Relaxed structures: Ca2Rh4InSb3

One point defect at a time was put into Ca2Rh4InSb3: Rh vacancy (site 2 of 3); Sb vacancy (4-fold site); Sb vacancy (5-fold site). The perfect cell has 30 atoms. Its lattice was held, and the atoms relaxed.

Ca2Rh4InSb3 (P-4m2), relaxed in r2SCAN:
{"group": "P-4m2", "cell": {"a": 4.36, "c": 11.05}, "sites": [["Ca", "2g", 0, 0.5, 0.7505], ["In", "1c", 0.5, 0.5, 0.5], ["Rh", "1a", 0, 0, 0], ["Rh", "1b", 0.5, 0.5, 0], ["Rh", "2g", 0, 0.5, 0.3623], ["Sb", "1d", 0, 0, 0.5], ["Sb", "2g", 0, 0.5, 0.1321]]}

Ca2Rh4InSb3 (P-4m2), relaxed in PBEsol:
{"group": "P-4m2", "cell": {"a": 4.322, "c": 11.035}, "sites": [["Ca", "2g", 0, 0.5, 0.7503], ["In", "1c", 0.5, 0.5, 0.5], ["Rh", "1a", 0, 0, 0], ["Rh", "1b", 0.5, 0.5, 0], ["Rh", "2g", 0, 0.5, 0.3617], ["Sb", "1d", 0, 0, 0.5], ["Sb", "2g", 0, 0.5, 0.1324]]}

A neutral Rh vacancy (site 2 of 3) in Ca2Rh4InSb3 (P-4m2), 30-atom cell, relaxed in r2SCAN:
{"group": "C222", "cell": {"a": 6.166, "b": 18.499, "c": 11.05}, "sites": [["Ca", "4k", 0.25, 0.25, 0.2483], ["Ca", "8l", 0.2415, 0.416, 0.7563], ["In", "2d", 0, 0, 0.5], ["In", "4h", 0, 0.3361, 0.5], ["Rh", "2b", 0, 0.5, 0], ["Rh", "4g", 0, 0.1722, 0], ["Rh", "4g", 0, 0.3355, 0], ["Rh", "4k", 0.25, 0.25, 0.6326], ["Rh", "8l", 0.2496, 0.0811, 0.3569], ["Sb", "2c", 0, 0.5, 0.5], ["Sb", "4h", 0, 0.1647, 0.5], ["Sb", "4k", 0.25, 0.25, 0.8646], ["Sb", "8l", 0.2362, 0.0816, 0.123]]}

A neutral Rh vacancy (site 2 of 3) in Ca2Rh4InSb3 (P-4m2), 30-atom cell, relaxed in PBEsol:
{"group": "C222", "cell": {"a": 6.112, "b": 18.335, "c": 11.035}, "sites": [["Ca", "4k", 0.25, 0.25, 0.2472], ["Ca", "8l", 0.2387, 0.4158, 0.7554], ["In", "2d", 0, 0, 0.5], ["In", "4h", 0, 0.3359, 0.5], ["Rh", "2b", 0, 0.5, 0], ["Rh", "4g", 0, 0.1727, 0], ["Rh", "4g", 0, 0.3361, 0], ["Rh", "4k", 0.25, 0.25, 0.6337], ["Rh", "8l", 0.2496, 0.0812, 0.3559], ["Sb", "2c", 0, 0.5, 0.5], ["Sb", "4h", 0, 0.1647, 0.5], ["Sb", "4k", 0.25, 0.25, 0.8645], ["Sb", "8l", 0.2317, 0.0803, 0.1221]]}

A neutral Sb vacancy (4-fold site) in Ca2Rh4InSb3 (P-4m2), 30-atom cell, relaxed in r2SCAN:
{"group": "C222", "cell": {"a": 6.166, "b": 18.499, "c": 11.05}, "sites": [["Ca", "4k", 0.25, 0.25, 0.7441], ["Ca", "8l", 0.2483, 0.4172, 0.2494], ["In", "2c", 0, 0.5, 0.5], ["In", "4h", 0, 0.1547, 0.5], ["Rh", "2a", 0, 0, 0], ["Rh", "2b", 0, 0.5, 0], ["Rh", "4g", 0, 0.1685, 0], ["Rh", "4g", 0, 0.3319, 0], ["Rh", "4k", 0.25, 0.25, 0.3709], ["Rh", "8l", 0.2399, 0.4185, 0.6426], ["Sb", "4h", 0, 0.3345, 0.5], ["Sb", "4k", 0.25, 0.25, 0.1371], ["Sb", "8l", 0.2486, 0.0845, 0.8709]]}

A neutral Sb vacancy (4-fold site) in Ca2Rh4InSb3 (P-4m2), 30-atom cell, relaxed in PBEsol:
{"group": "C222", "cell": {"a": 6.112, "b": 18.335, "c": 11.035}, "sites": [["Ca", "4k", 0.25, 0.25, 0.7439], ["Ca", "8l", 0.2485, 0.4174, 0.2498], ["In", "2c", 0, 0.5, 0.5], ["In", "4h", 0, 0.1548, 0.5], ["Rh", "2a", 0, 0, 0], ["Rh", "2b", 0, 0.5, 0], ["Rh", "4g", 0, 0.1685, 0], ["Rh", "4g", 0, 0.3318, 0], ["Rh", "4k", 0.25, 0.25, 0.3701], ["Rh", "8l", 0.2407, 0.4188, 0.643], ["Sb", "4h", 0, 0.3345, 0.5], ["Sb", "4k", 0.25, 0.25, 0.1374], ["Sb", "8l", 0.2488, 0.0845, 0.8705]]}

A neutral Sb vacancy (5-fold site) in Ca2Rh4InSb3 (P-4m2), 30-atom cell, relaxed in r2SCAN:
29
Lattice="4.3604 4.3604 0 8.7207 -4.3604 0 0 0 -11.05" pbc="T T T"
Rh 4.36 0 -11.03
Rh 6.541 2.18 -11.019
Sb 10.901 0 -9.694
Sb 2.145 0.041 -9.636
Sb 6.575 -0.041 -9.636
Ca 4.362 2.188 -8.376
Ca 8.719 2.172 -8.376
Ca 8.721 -2.18 -8.344
Rh 2.207 -0.021 -7.054
Rh 6.513 0.021 -7.054
Rh 10.901 0 -7.115
Sb 8.718 -4.349 -5.549
In 6.537 -2.188 -5.544
In 10.905 -2.173 -5.544
Sb 8.723 -0.011 -5.549
In 6.541 2.18 -5.454
Sb 4.36 0 -5.435
Rh 8.721 -2.18 -4.031
Rh 8.76 2.114 -3.939
Rh 4.321 2.246 -3.939
Ca 6.58 -0.056 -2.652
Ca 2.141 0.056 -2.652
Ca 10.901 0 -2.632
Sb 8.76 2.139 -1.364
Sb 4.321 2.222 -1.364
Rh 8.716 -4.242 -0.059
Rh 6.67 -2.187 -0.067
Rh 10.772 -2.173 -0.067
Rh 8.726 -0.118 -0.059

A neutral Sb vacancy (5-fold site) in Ca2Rh4InSb3 (P-4m2), 30-atom cell, relaxed in PBEsol:
29
Lattice="4.3216 4.3216 0 8.6433 -4.3217 0 0 0 -11.0351" pbc="T T T"
Rh 4.322 0 -11.011
Rh 6.482 2.161 -11.002
Sb 10.804 0 -9.687
Sb 2.119 0.046 -9.621
Sb 6.524 -0.046 -9.621
Ca 4.322 2.165 -8.366
Ca 8.643 2.157 -8.366
Ca 8.643 -2.161 -8.335
Rh 10.804 0 -7.114
Rh 2.178 -0.018 -7.048
Rh 6.465 0.018 -7.048
Sb 8.636 -4.303 -5.527
In 6.492 -2.17 -5.525
In 10.795 -2.152 -5.525
Sb 8.651 -0.019 -5.527
Sb 4.322 0 -5.435
In 6.482 2.161 -5.443
Rh 8.643 -2.161 -3.952
Rh 8.686 2.1 -3.93
Rh 4.279 2.221 -3.93
Ca 6.526 -0.057 -2.644
Ca 10.804 0 -2.621
Ca 2.117 0.057 -2.644
Sb 8.685 2.119 -1.364
Sb 4.28 2.203 -1.364
Rh 8.639 -4.174 -0.092
Rh 6.641 -2.167 -0.097
Rh 10.645 -2.155 -0.097
Rh 8.648 -0.148 -0.092
